Crystal record: CsKPb2As2 (P3m1)

The starting structure is a calculated one from the Open Quantum Materials Database.

Method
Structure relaxed by r2SCAN in the program VASP. Also run on that structure: the hybrid HSE06 (VASP). Relaxed separately: PBEsol (VASP).

Computing times, on virtual CPUs of a shared Intel Xeon server
Method | k-points | One run
r2SCAN (VASP) | 6×6×2 | not given
r2SCAN (GPAW) | 6×6×2 | 2.6 min on 2 CPUs
PBEsol (VASP) | 6×6×2 | not given
MVS (VASP) | 6×6×2 | not given
rSCAN (GPAW) | 6×6×2 | 4 min on 2 CPUs
HSEsol (VASP) | 5×5×2 | not given
HSE06 (VASP) | 5×5×2 | not given
One run is the wall time to compute the 6-atom cell from scratch, at fixed geometry with those k-points, plus any analysis of its bands, orbitals and charges, which differs between methods. Semilocal runs correct the energies, forces and stresses of HSEsol (VASP) and HSE06 (VASP) for a coarse k-mesh, and a single run's time leaves them out.

Spin-orbit coupling is left out of the properties listed below, though the crystal holds Pb. The HSE06 k-mesh is coarse, which can put its gap about 0.1 eV off.

Structure
The crystal is trigonal (P3m1). Its primitive cell in JSON:
{"lattice_angstrom": [[4.3547, 0.0, 0.0], [-2.1774, 3.7713, 0.0], [0.0, 0.0, 13.0757]], "species": ["K", "As", "As", "Cs", "Pb", "Pb"], "fractional": [[0.3333, 0.6667, 0.4962], [0.0, 0.0, 0.6554], [0.3333, 0.6667, 0.1851], [0.0, 0.0, 0.9981], [0.6667, 0.3333, 0.2865], [0.6667, 0.3333, 0.7575]]}

Stability
At 0 K, PBEsol finds no imaginary vibration at the zone centre.

Properties
Band gap (eV): r2SCAN gives 0.61, HSE06 gives 0.70, PBEsol gives 0.54
Formation energy (eV/atom): r2SCAN gives −0.480, PBEsol gives −0.322
Volume per atom (Å³): r2SCAN gives 35.79, PBEsol gives 34.69
Bulk modulus (GPa): r2SCAN gives 23, PBEsol gives 23

In r2SCAN the gap is indirect; the valence edge is mainly As p; the conduction edge is mainly Pb p and As p.